Relaxed structures: BaMg2

In BaMg2, every Ba atom was replaced by Sr or Y. Each began in the structure of BaMg2, and the atoms and the lattice relaxed within its symmetry.

SrMg2 (P63/mmc), relaxed in LDA:
{"group": "P6_3/mmc", "cell": {"a": 6.341, "c": 10.013}, "sites": [["Mg", "2a", 0, 0, 0], ["Mg", "6h", 0.167, 0.334, 0.75], ["Sr", "4f", "1/3", "2/3", 0.0602]]}

YMg2 (P63/mmc), relaxed in LDA:
{"group": "P6_3/mmc", "cell": {"a": 5.93, "c": 9.591}, "sites": [["Mg", "2a", 0, 0, 0], ["Mg", "6h", 0.1712, 0.3424, 0.75], ["Y", "4f", "1/3", "2/3", 0.0649]]}

SrMg2 (P63/mmc), held on the lattice of BaMg2, relaxed in LDA:
{"group": "P6_3/mmc", "cell": {"a": 6.452, "c": 10.284}, "sites": [["Mg", "2a", 0, 0, 0], ["Mg", "6h", 0.167, 0.334, 0.75], ["Sr", "4f", "1/3", "2/3", 0.0603]]}
